Relaxed structures from a DFT study of interstitial H in AlAs (F-43m)

They can include metastable forms, forms that only their symmetry keeps from distorting, and reference structures, such as a clean host or a free molecule. Many lattices were held, and may come from another functional.

A supercell with the defect (32 Al, 32 As and 1 H atoms, charge -1), relaxed in r2SCAN:
65
Lattice="0 11.3537 0 -11.3537 0 0 0 0 11.3537" pbc="T T T"
Al -5.665 0.013 0.001
Al -0.012 0.004 0.011
Al -2.857 2.85 0.007
Al -5.73 5.624 0.025
Al -0.027 5.761 0.027
Al -2.864 8.51 0.004
As -7.204 4.137 1.311
As -4.261 1.427 1.436
As -1.419 4.273 1.419
As -9.924 7.121 1.447
As -4.283 7.072 1.413
As -7.095 9.947 1.419
As -1.431 9.906 1.43
As -9.974 1.399 1.47
Al -8.512 0.013 2.847
Al -5.714 2.873 2.799
Al -8.488 5.624 2.783
Al -2.848 5.679 2.847
Al -5.68 8.509 2.833
Al -2.838 11.351 2.837
Al -0.007 2.85 2.856
Al -0.004 8.51 2.863
As -7.101 7.072 4.232
As -7.079 1.427 4.253
As -1.436 1.427 4.261
As -4.257 4.244 4.257
As -9.934 4.275 4.257
As -1.414 7.072 4.282
As -9.934 9.942 4.257
As -4.257 9.926 4.257
Al -8.509 8.51 5.649
Al -0.001 0.013 5.665
Al -8.506 2.85 5.656
Al -2.799 2.873 5.714
Al -0.026 5.624 5.73
Al -5.666 5.679 5.665
Al -2.833 8.509 5.68
Al -5.675 11.351 5.675
As -9.894 1.399 7.044
As -4.254 1.427 7.078
As -7.096 4.273 7.096
As -9.945 7.121 7.067
As -4.232 7.072 7.101
As -7.084 9.906 7.084
As -1.42 9.947 7.095
As -1.311 4.137 7.204
Al -8.501 0.004 8.501
Al -2.848 0.013 8.511
Al -5.657 2.85 8.505
Al -2.783 5.624 8.487
Al -8.486 5.761 8.486
Al -11.349 8.528 8.518
Al -5.649 8.51 8.509
Al -11.07 2.647 8.797
As -7.045 1.399 9.894
H -9.934 1.726 9.933
As -4.257 4.275 9.934
As -9.934 4.481 9.934
As -7.068 7.121 9.945
As -1.447 7.121 9.923
As -9.934 9.946 9.934
As -4.257 9.942 9.934
As -1.471 1.399 9.974
Al -8.795 2.65 11.072
Al -8.518 8.528 11.348

A supercell with the defect (108 Al, 108 As and 1 H atoms, charge -1), relaxed in r2SCAN:
217
Lattice="0 17.0306 0 -17.0306 0 0 0 0 17.0306" pbc="T T T"
Al -5.676 0.003 0.001
Al -0.005 0.013 0.005
Al -2.853 2.848 0.009
Al -11.41 5.624 0.026
Al -0.027 5.76 0.027
Al -14.192 8.52 0
Al -8.529 8.501 0.001
Al -11.353 11.358 0.001
Al -5.689 11.351 0.002
Al -0.001 11.358 0.001
Al -8.514 14.194 -0.001
Al -2.843 14.188 0.007
As -12.888 4.141 1.306
As -9.937 1.427 1.425
As -4.264 1.42 1.431
As -7.098 4.259 1.418
As -1.417 4.271 1.417
As -15.604 7.123 1.449
As -9.956 7.073 1.409
As -4.262 7.101 1.42
As -12.77 9.938 1.422
As -7.107 9.926 1.419
As -1.422 9.938 1.422
As -15.611 12.776 1.421
As -9.935 12.778 1.421
As -4.267 12.766 1.422
As -12.776 15.621 1.416
As -7.098 15.614 1.422
As -1.424 15.595 1.424
As -15.648 1.398 1.473
Al -14.193 0.005 2.85
Al -8.519 0.008 2.837
Al -5.682 2.841 2.842
Al -11.406 2.87 2.785
Al -14.166 5.624 2.783
Al -8.528 5.673 2.835
Al -2.838 5.681 2.838
Al -11.357 8.502 2.834
Al -5.683 8.513 2.84
Al -14.191 11.358 2.838
Al -8.521 11.351 2.837
Al -2.842 11.353 2.842
Al -11.358 14.201 2.834
Al -5.68 14.192 2.839
Al -0.007 14.188 2.843
Al -2.837 17.023 2.837
Al -0.009 2.848 2.853
Al -17.028 8.531 2.853
As -9.953 4.248 4.239
As -12.783 7.073 4.236
As -12.767 1.427 4.254
As -7.099 1.421 4.261
As -1.432 1.42 4.264
As -15.609 4.267 4.255
As -4.259 4.262 4.259
As -7.102 7.091 4.256
As -1.421 7.101 4.262
As -15.609 9.946 4.268
As -9.939 9.928 4.253
As -4.261 9.931 4.261
As -12.771 12.778 4.257
As -7.099 12.769 4.258
As -1.422 12.766 4.267
As -15.614 15.606 4.262
As -9.935 15.614 4.257
As -4.261 15.609 4.261
Al -11.354 0.008 5.672
Al -5.678 0.002 5.678
Al -0.001 0.003 5.676
Al -14.195 2.839 5.67
Al -8.524 2.844 5.667
Al -2.842 2.841 5.682
Al -17.028 5.678 5.676
Al -11.357 5.673 5.664
Al -5.679 5.677 5.679
Al -14.19 8.501 5.662
Al -8.517 8.513 5.675
Al -2.841 8.513 5.683
Al -11.354 11.351 5.671
Al -5.678 11.352 5.678
Al -0.002 11.351 5.689
Al -14.193 14.194 5.677
Al -8.517 14.192 5.674
Al -2.84 14.192 5.68
As -15.611 1.42 7.096
As -9.93 1.42 7.093
As -4.262 1.421 7.099
As -12.774 4.258 7.094
As -7.096 4.254 7.096
As -1.418 4.259 7.098
As -15.611 7.098 7.096
As -9.936 7.091 7.09
As -4.257 7.091 7.102
As -12.773 9.926 7.085
As -7.096 9.93 7.096
As -1.419 9.926 7.107
As -15.611 12.775 7.096
As -9.934 12.769 7.092
As -4.258 12.769 7.099
As -12.77 15.614 7.093
As -7.096 15.608 7.096
As -1.422 15.614 7.098
Al -14.19 0.003 8.515
Al -8.513 0.002 8.513
Al -2.837 0.008 8.519
Al -17.027 2.839 8.521
Al -11.349 2.841 8.509
Al -5.667 2.844 8.524
Al -14.195 5.677 8.516
Al -8.513 5.677 8.513
Al -2.835 5.673 8.528
Al -11.352 8.512 8.509
Al -5.675 8.513 8.517
Al -0.002 8.501 8.529
Al -14.19 11.351 8.503
Al -8.514 11.352 8.513
Al -2.838 11.351 8.521
Al -11.352 14.192 8.511
Al -5.674 14.192 8.517
Al 0.001 14.194 8.514
As -12.76 1.42 9.928
As -7.093 1.42 9.93
As -1.425 1.427 9.937
As -15.614 4.266 9.937
As -9.933 4.262 9.933
As -12.772 7.1 9.931
As -7.09 7.091 9.936
As -15.614 9.945 9.924
As -9.931 9.93 9.931
As -4.253 9.928 9.939
As -12.769 12.765 9.924
As -7.092 12.769 9.934
As -1.421 12.778 9.935
As -15.608 15.606 9.929
As -9.93 15.609 9.93
As -4.257 15.614 9.934
As -4.239 4.248 9.953
As -1.409 7.073 9.956
Al -17.029 0.004 11.34
Al -14.182 2.846 11.338
Al -8.509 2.841 11.349
Al -14.195 8.53 11.339
Al -11.349 11.352 11.349
Al -14.184 14.187 11.348
Al -5.672 0.008 11.354
Al -2.785 2.87 11.406
Al -0.026 5.624 11.409
Al -11.355 5.68 11.354
Al -5.664 5.673 11.357
Al -8.509 8.512 11.351
Al -2.834 8.502 11.357
Al -5.671 11.351 11.354
Al -0.001 11.358 11.353
Al -8.511 14.192 11.352
Al -2.834 14.201 11.357
Al -11.355 17.022 11.355
As -15.574 1.396 12.718
As -15.619 7.122 12.744
As -9.928 1.42 12.76
As -4.255 1.427 12.767
As -12.776 4.269 12.776
As -7.094 4.259 12.774
As -9.931 7.1 12.772
As -4.236 7.073 12.783
As -12.77 9.938 12.77
As -7.085 9.925 12.773
As -1.422 9.938 12.77
As -15.611 12.776 12.771
As -9.924 12.765 12.769
As -4.257 12.778 12.771
As -12.768 15.594 12.768
As -7.094 15.614 12.77
As -1.416 15.621 12.776
As -1.306 4.141 12.888
Al -14.186 0.013 14.186
Al -8.515 0.003 14.19
Al -2.85 0.005 14.193
Al -11.338 2.846 14.182
Al -5.67 2.839 14.195
Al -2.783 5.624 14.166
Al -8.516 5.677 14.195
Al -14.166 5.758 14.166
Al -11.34 8.53 14.194
Al -5.662 8.501 14.19
Al 0 8.52 14.192
Al -14.191 11.358 14.19
Al -8.503 11.351 14.19
Al -2.838 11.358 14.191
Al -17.025 14.201 14.197
Al -11.348 14.187 14.184
Al -5.678 14.194 14.193
Al -16.75 2.648 14.471
As -12.718 1.396 15.574
As -7.096 1.42 15.611
As -1.474 1.398 15.648
H -15.607 1.72 15.607
As -9.937 4.266 15.614
As -4.256 4.267 15.609
As -15.613 4.479 15.613
As -12.744 7.122 15.619
As -7.096 7.098 15.611
As -1.449 7.123 15.604
As -15.611 9.94 15.611
As -9.924 9.945 15.614
As -4.268 9.946 15.609
As -12.771 12.776 15.611
As -7.096 12.775 15.611
As -1.421 12.776 15.611
As -15.611 15.619 15.611
As -9.929 15.606 15.608
As -4.262 15.606 15.614
Al -14.471 2.648 16.75
Al -11.34 0.004 17.029
Al -8.521 2.839 17.027
Al -5.676 5.678 17.028
Al -2.853 8.53 17.028
Al -14.197 14.201 17.024

A supercell with the defect (32 Al, 32 As and 1 H atoms, charge -1), relaxed in HSE06 with r2SCAN's correction to the forces for the k-mesh:
65
Lattice="0 11.3524 0 -11.3524 0 0 0 0 11.3524" pbc="T T T"
Al -5.663 0.012 0.002
Al -0.003 0.016 0.002
Al -2.858 2.851 0.007
Al -5.729 5.625 0.026
Al -0.026 5.756 0.026
Al -2.859 8.511 0.004
As -7.203 4.137 1.311
As -4.261 1.427 1.436
As -1.419 4.271 1.419
As -9.923 7.118 1.445
As -4.281 7.073 1.413
As -7.095 9.945 1.419
As -1.424 9.912 1.424
As -9.97 1.401 1.473
Al -8.51 0.012 2.849
Al -5.713 2.874 2.799
Al -8.485 5.625 2.783
Al -2.847 5.68 2.846
Al -5.679 8.509 2.833
Al -2.835 11.349 2.835
Al -0.008 2.851 2.858
Al -0.005 8.511 2.859
As -7.101 7.073 4.232
As -7.078 1.427 4.253
As -1.437 1.427 4.26
As -4.257 4.245 4.257
As -9.933 4.277 4.257
As -1.413 7.073 4.281
As -9.933 9.939 4.256
As -4.257 9.926 4.256
Al -0.003 0.012 5.663
Al -8.505 2.851 5.654
Al -2.799 2.874 5.713
Al -0.027 5.625 5.729
Al -5.665 5.68 5.665
Al -8.507 8.511 5.652
Al -2.833 8.508 5.678
Al -5.676 11.349 5.676
As -9.896 1.4 7.04
As -4.254 1.428 7.077
As -7.095 4.272 7.094
As -9.944 7.119 7.067
As -4.233 7.073 7.1
As -7.088 9.911 7.088
As -1.42 9.945 7.094
As -1.311 4.136 7.203
Al -8.508 0.014 8.508
Al -2.85 0.012 8.509
Al -5.654 2.851 8.504
Al -2.783 5.625 8.484
Al -8.486 5.757 8.485
Al -11.347 8.526 8.517
Al -5.652 8.511 8.507
Al -11.076 2.645 8.789
As -7.041 1.401 9.895
H -9.934 1.693 9.934
As -4.257 4.277 9.933
As -9.933 4.467 9.933
As -7.068 7.119 9.944
As -1.446 7.118 9.922
As -9.933 9.943 9.933
As -4.257 9.939 9.933
As -1.474 1.401 9.97
Al -8.786 2.648 11.079
Al -8.517 8.526 11.347

A supercell with the defect (32 Al, 32 As and 1 H atoms, charge -1), relaxed in PBEsol with r2SCAN's correction to the forces for the k-mesh:
65
Lattice="0 11.3638 0 -11.3638 0 0 0 0 11.3638" pbc="T T T"
Al -5.666 0.012 0.004
Al -2.865 2.858 0.008
Al -5.739 5.628 0.031
Al -0.029 5.765 0.028
Al -2.862 8.52 0.005
As -7.22 4.127 1.305
As -4.264 1.429 1.441
As -1.421 4.276 1.421
As -9.93 7.126 1.449
As -4.287 7.079 1.413
As -1.419 9.925 1.418
As -7.101 9.955 1.42
As -9.978 1.406 1.48
Al -5.719 2.879 2.801
Al -8.491 5.628 2.783
Al -2.85 5.687 2.85
Al -5.684 8.518 2.836
Al -2.835 11.357 2.835
Al -8.516 0.012 2.854
Al -0.008 2.857 2.865
Al -0.006 8.52 2.862
As -7.108 7.079 4.235
As -7.081 1.429 4.258
As -1.442 1.43 4.263
As -4.261 4.249 4.261
As -9.944 4.288 4.262
As -1.414 7.079 4.287
As -9.944 9.949 4.261
As -4.261 9.937 4.26
Al -0.005 0.012 5.665
Al -8.513 2.857 5.656
Al -2.801 2.88 5.719
Al -0.032 5.627 5.739
Al -5.671 5.687 5.67
Al -8.515 8.519 5.657
Al -2.836 8.518 5.683
Al -5.685 11.356 5.684
As -9.908 1.404 7.043
As -4.259 1.429 7.081
As -7.101 4.275 7.101
As -9.957 7.125 7.073
As -4.235 7.079 7.108
As -7.101 9.921 7.101
As -1.421 9.955 7.101
As -1.304 4.126 7.221
Al -8.521 0.023 8.521
Al -2.855 0.012 8.515
Al -5.657 2.856 8.513
Al -2.783 5.628 8.49
Al -8.493 5.763 8.492
Al -11.358 8.534 8.526
Al -5.657 8.518 8.515
Al -11.091 2.648 8.793
As -7.044 1.404 9.908
H -9.942 1.67 9.942
As -4.262 4.288 9.943
As -9.944 4.472 9.944
As -1.449 7.126 9.93
As -4.261 9.949 9.943
As -9.942 9.954 9.942
As -1.481 1.406 9.977
As -7.074 7.125 9.956
Al -8.79 2.652 11.094
Al -11.36 0.027 11.359
Al -8.526 8.535 11.357
